Relaxed structures: Rb2AcYTe4

In Rb2AcYTe4, a fraction x of the Te atoms was replaced by S. Every composition used one cell of 8 atoms with 4 of these sites, and the atoms and the lattice relaxed.

Rb2AcYTe4 (P2/m), relaxed in r2SCAN+SOC (our DFT code):
{"group": "P2/m", "cell": {"a": 8.157, "b": 4.699, "c": 8.944, "beta": 107.59}, "sites": [["Ac", "1g", 0.5, 0, 0.5], ["Rb", "1a", 0, 0, 0], ["Rb", "1e", 0.5, 0.5, 0], ["Te", "2m", 0.2186, 0, 0.7025], ["Te", "2n", 0.246, 0.5, 0.2894], ["Y", "1f", 0, 0.5, 0.5]]}

Rb2AcYTe4 (P2/m), relaxed in TM (VASP):
{"group": "P2/m", "cell": {"a": 8.056, "b": 4.641, "c": 8.871, "beta": 107.51}, "sites": [["Ac", "1g", 0.5, 0, 0.5], ["Rb", "1a", 0, 0, 0], ["Rb", "1e", 0.5, 0.5, 0], ["Te", "2m", 0.2189, 0, 0.7043], ["Te", "2n", 0.2452, 0.5, 0.2872], ["Y", "1f", 0, 0.5, 0.5]]}

Rb2AcYTe3S (Pm), relaxed in PBEsol (our DFT code):
{"group": "Pm", "cell": {"a": 7.851, "b": 4.503, "c": 8.667, "beta": 105.93}, "sites": [["Ac", "1a", 0.4892, 0, 0.5129], ["Rb", "1a", 0.0172, 0, 0.9922], ["Rb", "1b", 0.502, 0.5, 0.005], ["S", "1a", 0.1978, 0, 0.6681], ["Te", "1a", 0.7804, 0, 0.2997], ["Te", "1b", 0.2482, 0.5, 0.2848], ["Te", "1b", 0.7543, 0.5, 0.725], ["Y", "1b", 0.0109, 0.5, 0.5123]]}

Rb2AcYTe3S (Pm), relaxed in TM (VASP):
{"group": "Pm", "cell": {"a": 7.869, "b": 4.521, "c": 8.701, "beta": 106.32}, "sites": [["Ac", "1a", 0.4916, 0, 0.513], ["Rb", "1a", 0.019, 0, 0.9937], ["Rb", "1b", 0.4904, 0.5, 0.9955], ["S", "1a", 0.2029, 0, 0.674], ["Te", "1a", 0.7796, 0, 0.2978], ["Te", "1b", 0.2484, 0.5, 0.286], ["Te", "1b", 0.7568, 0.5, 0.7271], ["Y", "1b", 0.0113, 0.5, 0.5129]]}

Rb2AcYTe2S2 (P2/m), relaxed in PBEsol (our DFT code):
{"group": "P2/m", "cell": {"a": 7.671, "b": 4.446, "c": 8.633, "beta": 109.39}, "sites": [["Ac", "1g", 0.5, 0, 0.5], ["Rb", "1a", 0, 0, 0], ["Rb", "1e", 0.5, 0.5, 0], ["S", "2n", 0.2479, 0.5, 0.3272], ["Te", "2m", 0.2268, 0, 0.7198], ["Y", "1f", 0, 0.5, 0.5]]}

Rb2AcYTe2S2 (P2/m), relaxed in r2SCAN+SOC (our DFT code):
{"group": "P2/m", "cell": {"a": 7.771, "b": 4.506, "c": 8.742, "beta": 109.28}, "sites": [["Ac", "1g", 0.5, 0, 0.5], ["Rb", "1a", 0, 0, 0], ["Rb", "1e", 0.5, 0.5, 0], ["S", "2n", 0.2485, 0.5, 0.3274], ["Te", "2m", 0.2268, 0, 0.7189], ["Y", "1f", 0, 0.5, 0.5]]}

Rb2AcYTe2S2 (P2/m), relaxed in TM (VASP):
{"group": "P2/m", "cell": {"a": 7.693, "b": 4.461, "c": 8.668, "beta": 109.27}, "sites": [["Ac", "1g", 0.5, 0, 0.5], ["Rb", "1a", 0, 0, 0], ["Rb", "1e", 0.5, 0.5, 0], ["S", "2n", 0.2476, 0.5, 0.3235], ["Te", "2m", 0.2269, 0, 0.7194], ["Y", "1f", 0, 0.5, 0.5]]}

Rb2AcYTeS3 (Pm), relaxed in PBEsol (our DFT code):
{"group": "Pm", "cell": {"a": 7.48, "b": 4.323, "c": 8.253, "beta": 108.81}, "sites": [["Ac", "1a", 0.5023, 0, 0.4856], ["Rb", "1a", 0.9798, 0, 0.0019], ["Rb", "1b", 0.5216, 0.5, 0.0191], ["S", "1a", 0.7873, 0, 0.3057], ["S", "1b", 0.2403, 0.5, 0.3003], ["S", "1b", 0.7484, 0.5, 0.6782], ["Te", "1a", 0.2314, 0, 0.7232], ["Y", "1b", 0.9888, 0.5, 0.4859]]}

Rb2AcYTeS3 (Pm), relaxed in TM (VASP):
{"group": "Pm", "cell": {"a": 7.497, "b": 4.339, "c": 8.291, "beta": 108.68}, "sites": [["Ac", "1a", 0.5008, 0, 0.4848], ["Rb", "1a", 0.9767, 0, 0.001], ["Rb", "1b", 0.5272, 0.5, 0.0184], ["S", "1a", 0.7876, 0, 0.3062], ["S", "1b", 0.239, 0.5, 0.2973], ["S", "1b", 0.747, 0.5, 0.6802], ["Te", "1a", 0.2322, 0, 0.7247], ["Y", "1b", 0.9895, 0.5, 0.4875]]}

Rb2AcYS4 (P2/m), relaxed in r2SCAN+SOC (our DFT code):
{"group": "P2/m", "cell": {"a": 7.398, "b": 4.26, "c": 8.062, "beta": 107.69}, "sites": [["Ac", "1g", 0.5, 0, 0.5], ["Rb", "1a", 0, 0, 0], ["Rb", "1e", 0.5, 0.5, 0], ["S", "2m", 0.2155, 0, 0.6946], ["S", "2n", 0.2472, 0.5, 0.2985], ["Y", "1f", 0, 0.5, 0.5]]}

Rb2AcYS4 (P2/m), relaxed in TM (VASP):
{"group": "P2/m", "cell": {"a": 7.337, "b": 4.225, "c": 8.013, "beta": 107.64}, "sites": [["Ac", "1g", 0.5, 0, 0.5], ["Rb", "1a", 0, 0, 0], ["Rb", "1e", 0.5, 0.5, 0], ["S", "2m", 0.2158, 0, 0.696], ["S", "2n", 0.2467, 0.5, 0.2968], ["Y", "1f", 0, 0.5, 0.5]]}
